Relaxed structures: HfZrSi2O8

In HfZrSi2O8, one Si atom in 6 (site 1 of 2) was replaced by V, Nb or Pd. All runs used one cell of 36 atoms, in which the atoms and the lattice relaxed.

HfZrSi2O8 (Cm), relaxed in PBEsol:
{"group": "Cm", "cell": {"a": 12.125, "b": 3.741, "c": 6.438, "beta": 107.24}, "sites": [["Hf", "2a", 0.3962, 0.5, 0.2586], ["O", "2a", 0.0678, 0, 0.3776], ["O", "2a", 0.1382, 0, 0.0552], ["O", "2a", 0.1608, 0.5, 0.7137], ["O", "2a", 0.2297, 0.5, 0.3734], ["O", "2a", 0.2702, 0, 0.6256], ["O", "2a", 0.3399, 0, 0.2858], ["O", "2a", 0.3625, 0.5, 0.9459], ["O", "2a", 0.4309, 0.5, 0.6196], ["Si", "2a", 0.1989, 0, 0.3246], ["Si", "2a", 0.3013, 0.5, 0.6771], ["Zr", "2a", 0.1034, 0, 0.7429]]}

V substituting for Si (site 1 of 2) in HfZrSi2O8 (Cm), 1 in 6, spin-polarized, relaxed in PBEsol:
36
Lattice="-3.7633 1.915 6.1769 1.8813 -4.1934 6.1674 5.6469 6.1105 0.0097" pbc="T T T"
O 1.883 2.381 1.703
Si 5.641 4.299 2.023
O -0.019 -0.119 2.345
O 3.803 3.992 2.343
O 0.034 2.014 3.847
O 3.748 2.022 3.817
O 5.666 4.02 3.879
O 1.889 3.994 3.989
Si 0.089 3.702 4.2
Si 3.72 3.719 4.209
O 1.887 -0.58 4.406
Zr 3.769 0.121 4.424
O 3.757 5.506 4.429
Zr -0.01 0.141 4.598
Zr 1.882 6.281 4.594
O -0.003 3.479 5.85
O 1.857 -2.57 5.854
O 3.798 3.475 5.856
O 3.783 0.503 6.415
O 0.014 0.288 6.527
O 1.859 6.444 6.531
Hf 1.867 -2.459 7.783
Hf 0.017 3.68 7.763
Hf 3.761 3.737 7.782
O 1.882 4.436 7.944
O -0.001 -1.703 7.967
V 3.765 0.127 8.05
Si 0 0.064 8.191
O -1.886 -0.169 8.473
O 1.844 -0.217 8.517
O 0.032 1.796 8.468
O 3.739 1.935 8.556
O -0.036 -0.175 10.029
O 3.756 3.975 10.045
Si -1.899 -0.46 10.37
O 1.879 1.295 10.594

Nb substituting for Si (site 1 of 2) in HfZrSi2O8 (Cm), 1 in 6, spin-polarized, relaxed in PBEsol:
36
Lattice="-3.7829 1.9134 6.205 1.8935 -4.2192 6.206 5.682 6.1378 0.0033" pbc="T T T"
O 1.896 2.288 1.705
Si 5.692 4.309 2.033
O -0.029 -0.137 2.367
O 3.872 3.996 2.358
O 3.785 2.036 3.81
O 0.047 2.01 3.878
O 5.702 4.037 3.907
O 1.907 4.009 4.016
Si 0.12 3.701 4.243
Si 3.791 3.729 4.237
O 1.885 -0.586 4.436
Zr 3.79 0.11 4.412
O 3.773 5.535 4.427
Zr -0.013 0.13 4.636
Zr 1.888 6.313 4.625
O 1.851 -2.576 5.909
O 0.016 3.471 5.885
O 3.845 3.516 5.883
O 3.832 0.684 6.298
O 0 0.233 6.573
O 1.884 6.461 6.563
Hf 1.859 -2.507 7.841
Hf 0.042 3.662 7.804
Hf 3.782 3.78 7.811
O -0.009 -1.74 8.042
Nb 3.79 0.12 8.032
O 1.9 4.449 7.974
Si -0.014 0.027 8.248
O -1.907 -0.185 8.516
O 0.056 1.771 8.481
O 1.814 -0.269 8.588
O 3.73 1.999 8.614
O -0.074 -0.186 10.088
O 3.77 3.993 10.117
Si -1.904 -0.471 10.45
O 1.897 1.264 10.65

Pd substituting for Si (site 1 of 2) in HfZrSi2O8 (Cm), 1 in 6, relaxed in PBEsol:
36
Lattice="-3.7772 1.9053 6.2044 1.8846 -4.1943 6.1995 5.6699 6.1072 0.0026" pbc="T T T"
O 1.888 2.31 1.739
Si 5.706 4.315 1.993
O -0.015 -0.111 2.344
O 3.86 3.981 2.328
O 3.814 2.04 3.819
O -0.023 2.02 3.856
O 5.68 4.015 3.871
O 1.908 3.966 4.043
Si -0.044 3.704 4.237
Si 3.827 3.714 4.225
O 1.873 -0.596 4.399
O 3.78 5.499 4.419
Zr 3.78 0.155 4.534
Zr -0.006 0.149 4.606
Zr 1.891 6.273 4.608
O 1.836 -2.581 5.879
O -0.028 3.468 5.883
O 3.86 3.49 5.873
O 3.765 0.373 6.392
O -0.028 0.302 6.537
O 1.923 6.453 6.54
Hf 1.849 -2.456 7.808
Hf 0.036 3.654 7.804
Hf 3.783 3.731 7.791
O 1.904 4.437 7.944
O -0.014 -1.681 7.995
Si -0.044 0.095 8.2
Pd 3.775 0.064 8.265
O -1.89 -0.169 8.509
O 1.809 -0.235 8.546
O 0.016 1.788 8.511
O 3.771 1.955 8.608
O -0.02 -0.184 10.088
O 3.771 3.972 10.073
Si -1.908 -0.464 10.428
O 1.903 1.283 10.621
